Relaxed structures: CoNi5

In CoNi5, every Ni atom was replaced by Fe, Ru, Pd or Pt. Each began in the structure of CoNi5, and the atoms and the lattice relaxed within its symmetry.

CoFe5 (Amm2), spin-polarized, relaxed in PBEsol (doubtful):
{"group": "Amm2", "cell": {"a": 3.865, "b": 2.422, "c": 12.681}, "sites": [["Co", "2a", 0, 0, 0.001], ["Fe", "2a", 0, 0, 0.3328], ["Fe", "2a", 0, 0, 0.6674], ["Fe", "2b", 0.5, 0, 0.2237], ["Fe", "2b", 0.5, 0, 0.5571], ["Fe", "2b", 0.5, 0, 0.8898]]}

CoFe5 (Amm2), spin-polarized, relaxed in r2SCAN (doubtful):
{"group": "Amm2", "cell": {"a": 4.265, "b": 2.409, "c": 13.922}, "sites": [["Co", "2a", 0, 0, 0.9895], ["Fe", "2a", 0, 0, 0.3237], ["Fe", "2a", 0, 0, 0.6564], ["Fe", "2b", 0.5, 0, 0.2334], ["Fe", "2b", 0.5, 0, 0.5669], ["Fe", "2b", 0.5, 0, 0.9018]]}

CoRu5 (Amm2), spin-polarized, relaxed in PBEsol:
{"group": "Amm2", "cell": {"a": 4.195, "b": 2.668, "c": 13.76}, "sites": [["Co", "2a", 0, 0, 0.0015], ["Ru", "2a", 0, 0, 0.3357], ["Ru", "2a", 0, 0, 0.6655], ["Ru", "2b", 0.5, 0, 0.2231], ["Ru", "2b", 0.5, 0, 0.5539], ["Ru", "2b", 0.5, 0, 0.8923]]}

CoRu5 (Amm2), spin-polarized, relaxed in r2SCAN (doubtful):
{"group": "Amm2", "cell": {"a": 4.221, "b": 2.688, "c": 13.842}, "sites": [["Co", "2a", 0, 0, 0.0012], ["Ru", "2a", 0, 0, 0.3353], ["Ru", "2a", 0, 0, 0.6662], ["Ru", "2b", 0.5, 0, 0.223], ["Ru", "2b", 0.5, 0, 0.554], ["Ru", "2b", 0.5, 0, 0.8922]]}

CoPd5 (Amm2), spin-polarized, relaxed in r2SCAN:
{"group": "Amm2", "cell": {"a": 4.512, "b": 2.741, "c": 14.107}, "sites": [["Co", "2a", 0, 0, 0.0018], ["Pd", "2a", 0, 0, 0.3417], ["Pd", "2a", 0, 0, 0.6628], ["Pd", "2b", 0.5, 0, 0.2222], ["Pd", "2b", 0.5, 0, 0.5537], ["Pd", "2b", 0.5, 0, 0.8896]]}

CoFe5 (Amm2), held on the lattice of CoNi5, spin-polarized, relaxed in PBEsol (doubtful):
{"group": "Amm2", "cell": {"a": 4.002, "b": 2.447, "c": 12.758}, "sites": [["Co", "2a", 0, 0, 0.0009], ["Fe", "2a", 0, 0, 0.3326], ["Fe", "2a", 0, 0, 0.6666], ["Fe", "2b", 0.5, 0, 0.2237], ["Fe", "2b", 0.5, 0, 0.5577], ["Fe", "2b", 0.5, 0, 0.8902]]}

CoFe5 (Amm2), held on the lattice of CoNi5, spin-polarized, relaxed in r2SCAN (doubtful):
{"group": "Amm2", "cell": {"a": 4.026, "b": 2.454, "c": 12.818}, "sites": [["Co", "2a", 0, 0, 0.9913], ["Fe", "2a", 0, 0, 0.3268], ["Fe", "2a", 0, 0, 0.6572], ["Fe", "2b", 0.5, 0, 0.2318], ["Fe", "2b", 0.5, 0, 0.5642], ["Fe", "2b", 0.5, 0, 0.9004]]}
